Relaxed structures: In2SeS

Sheets with different numbers of (0001) layers were taken from layered In2SeS, stacked as in the bulk. Indices refer to the conventional cell of the ordered crystal (R3m). Each sheet stands free in vacuum, and its atoms and in-plane lattice relaxed.

In2SeS (R3m), relaxed in PBE+D3(BJ) (VASP):
{"group": "R3m", "cell": {"a": 3.957, "c": 24.51}, "sites": [["In", "3a", 0, 0, 0.8851], ["In", "3a", 0, 0, 0.9991], ["S", "3a", 0, 0, 0.1717], ["Se", "3a", 0, 0, 0.3865]]}

A sheet of In2SeS (R3m), 2 layers, relaxed in PBE+D3(BJ) (VASP):
8
Lattice="3.9524 0 0 -1.9762 3.4229 0 0 0 26.4276" pbc="T T F"
Se 0 2.282 6.479
In 0 0 7.817
In 0 0 10.612
S 0 2.282 11.755
Se 1.976 1.141 14.668
In 0 2.282 16
In 0 2.282 18.796
S 1.976 1.141 19.945

A sheet of In2SeS (R3m), 4 layers, relaxed in PBE+D3(BJ) (VASP):
16
Lattice="3.9549 0 0 -1.9774 3.425 0 0 0 42.7669" pbc="T T F"
Se 0 2.283 6.49
In 0 0 7.826
In 0 0 10.621
S 0 2.283 11.763
Se 1.977 1.142 14.671
In 0 2.283 16.001
In 0 2.283 18.794
S 1.977 1.142 19.934
Se 0 0 22.828
In 1.977 1.142 24.157
In 1.977 1.142 26.951
S 0 0 28.091
Se 0 2.283 31
In 0 0 32.331
In 0 0 35.127
S 0 2.283 36.274
